Trigonal CsBiSTe from first principles

The starting structure is a calculated one from the Open Quantum Materials Database.

PBEsol: plane-wave DFT (our DFT code), gave the structure
G0W0@r2SCAN: many-body GW (VASP), at the PBEsol geometry

Computing times, on virtual CPUs of a shared AMD EPYC server
Method | k-points | One run
PBEsol (our DFT code) | 8×8×8 | 27 s on 1 CPU
r2SCAN (our DFT code) | 8×8×8 | 88 s on 1 CPU
DD-PBE0 (VASP) | 4×4×4 | not given
HSE06 (VASP) | 4×4×4 | not given
G0W0@r2SCAN (VASP) | 4×4×4 | not given
evGW@r2SCAN (VASP) | 4×4×4 | not given
One run is the wall time to compute the 4-atom cell from scratch, at fixed geometry with those k-points, plus any analysis of its bands, orbitals and charges, which differs between methods. One run of DD-PBE0 (VASP) leaves out the run for its permittivity.

The G0W0@r2SCAN gap is rough, as its basis and k-mesh aren't fully converged. Spin-orbit coupling is left out of the properties listed below, though the crystal holds Bi and Te. The formation energy's elemental references include the S8 molecule. For the thermal conductivity, force constants were fitted to randomly displaced supercells, with k-meshes of their own, for the phonons' Boltzmann equation with three-phonon, four-phonon and isotope scattering. The crystal is perfect, ordered and at its 0 K volume, and conduction and scattering by electrons are left out. With PBEsol, half of about 90 measured crystals came within a fifth and nine in ten within a factor of 1.7, not counting the softest and most anharmonic, for which no value is given. Heat that tunnels between modes is added, by Wigner's formula. Where vibrations are sensitive to thermal motion, as here, PBEsol has typically come out a sixth too low. A random alloy can conduct several times less than an ordered one, and tens of times less if its masses differ widely. A learned potential lacks long-range dipole forces, and is typically 10 to 25% from DFT.

Property | PBEsol | G0W0@r2SCAN
Band gap (eV) | 1.30 | 2.09
Formation energy (eV/atom) | −0.708 | n/a
Volume per atom (Å³) | 34.32 | n/a
Mean lattice thermal conductivity at 300 K (W/(m K)) | 1.34 | n/a

In PBEsol the gap is indirect; the valence edge is mainly Te p and S p; the conduction edge is mainly Bi p. evGW@r2SCAN tends to overestimate gaps. The self-consistent evGW@r2SCAN in the program VASP gives a band gap of 2.17 eV. AFQMC in our DFT code has no result, as its inner shells' bands lie among the outer ones, which alone are walked.

At 0 K, PBEsol finds no imaginary vibration at the zone centre.

The crystal is trigonal (R3m). Its primitive cell in fractional coordinates:
a, b, c = 4.343, 4.343, 8.772 Å; α, β, γ = 104.33°, 104.33°, 60°
S 0.2424 0.2424 0.7272
Te 0.7794 0.7794 0.3383
Cs 0.9999 0.9999 0.9996
Bi 0.5182 0.5182 0.5546